Computed properties of Ti3Nb2C2N3 (I4/mmm)

The starting structure is that of TiN (Fm-3m), with 2/5 of the N replaced by C and 2/5 of the Ti replaced by Nb in one ordered arrangement.

How was it computed?
Structure relaxed by r2SCAN in our DFT code. Also run on that structure: the hybrid HSE06 (our DFT code). Relaxed separately: PBEsol (our DFT code).

Computing times, on virtual CPUs of a shared AMD EPYC server
Method | k-points | One run
r2SCAN (our DFT code) | 10×10×10 | 63 s on 1 CPU
r2SCAN (VASP) | 10×10×10 | not given
PBEsol (our DFT code) | 10×10×10 | 45 s on 1 CPU
r2SCAN (our DFT code, second run) | 10×10×10 | 52 s on 1 CPU
HSE06 (our DFT code) | 10×10×10 | 88 s on 12 CPUs
HSE12s (our DFT code) | 10×10×10 | 92 s on 12 CPUs
One run is the wall time to compute the 10-atom cell from scratch, at fixed geometry with those k-points, plus any analysis of its bands, orbitals and charges, which differs between methods.

The formation energy's elemental references include diamond-cubic C. HSE06 tends to make a metal's bands too wide and its moments too large, so a GGA is often nearer to measurement. The density of states is a broadened average over interpolated bands, and can be 20% or more from the value at the Fermi level itself.

Where are the atoms?
The crystal is tetragonal (I4/mmm). Its primitive cell in POSCAR format:
Ti3Nb2C2N3
1.0
0 -3.0732 0
-3.0732 0 0
-1.5366 1.5366 -10.8732
C N Ti Nb
2 3 3 2
Direct
0.2004 0.7996 0.4007
0.7996 0.2004 0.5993
0.3999 0.6001 0.7998
0 0 0
0.6001 0.3999 0.2002
0.7019 0.2981 0.4037
0.2981 0.7019 0.5963
0.5 0.5 0
0.1017 0.8983 0.2034
0.8983 0.1017 0.7966

What is known of its stability?
At 0 K, PBEsol finds no imaginary vibration at the zone centre, though the machine-learned potential PET-OMAD-S finds it unstable, with imaginary vibration in a supercell of 40 atoms (down to 75i cm⁻¹).

What does the calculation predict?
Property | Method and value
Formation energy (eV/atom) | r2SCAN gives −1.313, PBEsol gives −1.280
Volume per atom (Å³) | r2SCAN gives 10.27, PBEsol gives 10.05
Bulk modulus (GPa) | PBEsol gives 302
Density of states at E_F (states/eV per atom) | r2SCAN gives 0.39, HSE06 gives 0.32, PBEsol gives 0.38

It has no band gap in r2SCAN, and the states at the Fermi level are mainly Ti d and Nb d. It has none in HSE06 or HSE12s either.